Monoclinic Mo6C5 from first principles

The starting structure is that of Nb6C5 (C2/m), with Nb replaced by Mo.

We optimised the atoms and lattice with plane-wave PBEsol in GPAW, keeping the symmetry. For comparison we relaxed it with the machine-learned potential SevenNet-0.

Computing times, on virtual CPUs of a shared server
Method | k-points | One run
PBEsol (GPAW) | 7×7×6 | 3.7 min on 8 CPUs
SevenNet-0 | n/a | under 1 s on 1 CPU
One run is the wall time to compute the 11-atom cell from scratch, at fixed geometry with those k-points, plus any analysis of its bands, orbitals and charges, which differs between methods.

The density of states is a broadened average over interpolated bands, and can be 20% or more from the value at the Fermi level itself. The formation energy's elemental references include diamond-cubic C. The k-mesh alone can make changes of about 3% in the density of states, so its trend here is hardly resolved.

Property | Method and value
Formation energy (eV/atom) | PBEsol gives −0.041, SevenNet-0 gives −0.124
Volume per atom (Å³) | PBEsol gives 11.04, SevenNet-0 gives 11.34
Density of states within 0.4 eV of E_F (states/eV per atom) | PBEsol gives 0.58

It has no band gap in PBEsol, and the states at the Fermi level are mainly Mo d.

At 0 K, SevenNet-0 finds it unstable, with imaginary vibration at the zone centre (down to 30i cm⁻¹).

The crystal is monoclinic (C2/m). Its primitive cell in JSON:
{"lattice_angstrom": [[2.6526, -4.6104, 0.0001], [2.6526, 4.6104, 0.0001], [-1.7693, 0.0, 4.9643]], "species": ["C", "C", "C", "C", "C", "Mo", "Mo", "Mo", "Mo", "Mo", "Mo"], "fractional": [[0.5, 0.5, 0.5], [0.667, 0.333, 0.0], [0.333, 0.667, 0.0], [0.8411, 0.1589, 0.5], [0.1589, 0.8411, 0.5], [0.2735, 0.2735, 0.7357], [0.7265, 0.7265, 0.2643], [0.559, 0.9166, 0.7398], [0.0834, 0.441, 0.2602], [0.441, 0.0834, 0.2602], [0.9166, 0.559, 0.7398]]}